Computed properties of Ba2CuAg3O4 (C2/m)

This crystal was modelled from BaAg2O2 (I41/amd) by replacing 25% of the Ag by Cu in an ordered pattern.

How was it computed?
We optimised the atoms and lattice with plane-wave r2SCAN in VASP, keeping the symmetry. We then ran the hybrid HSE03 (VASP) on the result. For comparison we relaxed it with PBEsol (Quantum ESPRESSO) and the machine-learned potential SevenNet-0.

Computing times, on virtual CPUs of a shared Intel Xeon server
Method | k-points | One run
r2SCAN (VASP) | 7×7×7 | not given
PBEsol (Quantum ESPRESSO) | 7×7×7 | 3.1 min on 16 CPUs
r2SCAN+rVV10 (VASP) | 7×7×7 | not given
HSE03 (VASP) | 4×4×4 | not given
SevenNet-0 | n/a | under 1 s on 1 CPU
One run is the wall time to compute the 10-atom cell from scratch, at fixed geometry with those k-points, plus any analysis of its bands, orbitals and charges, which differs between methods.

What does the calculation predict?
Property | Method and value
Band gap (eV) | r2SCAN gives 1.98, HSE03 gives 2.78, PBEsol gives 1.71
Formation energy (eV/atom) | r2SCAN gives −1.371, PBEsol gives −1.210, SevenNet-0 gives −1.228
Volume per atom (Å³) | r2SCAN gives 18.03, PBEsol gives 17.63, SevenNet-0 gives 18.98
Harmonic-mean electron mass (m_e) | r2SCAN gives 1.094
Harmonic-mean hole mass (m_e) | r2SCAN gives 0.84

In r2SCAN the gap is direct; the valence edge is mainly Cu d, Ag d and O p.

What is known of its stability?
At 0 K, SevenNet-0 finds it unstable, with imaginary vibration at the zone centre (down to 32i cm⁻¹). Its r2SCAN energy of mixing from BaAg2O2 and BaCu2O2 in the I41/amd structure is −3 meV/atom.

Where are the atoms?
Monoclinic, C2/m (No. 12), with a = 11.913 Å, b = 5.928 Å, c = 5.735 Å, β = 117.1°
O 4i (0.1138, 0, 0.872), 4i (0.3740, 0, 0.598)
Cu 2d (0, 1/2, 1/2)
Ag 4e (1/4, 1/4, 0), 2b (0, 1/2, 0)
Ba 4i (0.1264, 0, 0.380)

Ba has 6 O at 2.55 to 2.97 Å.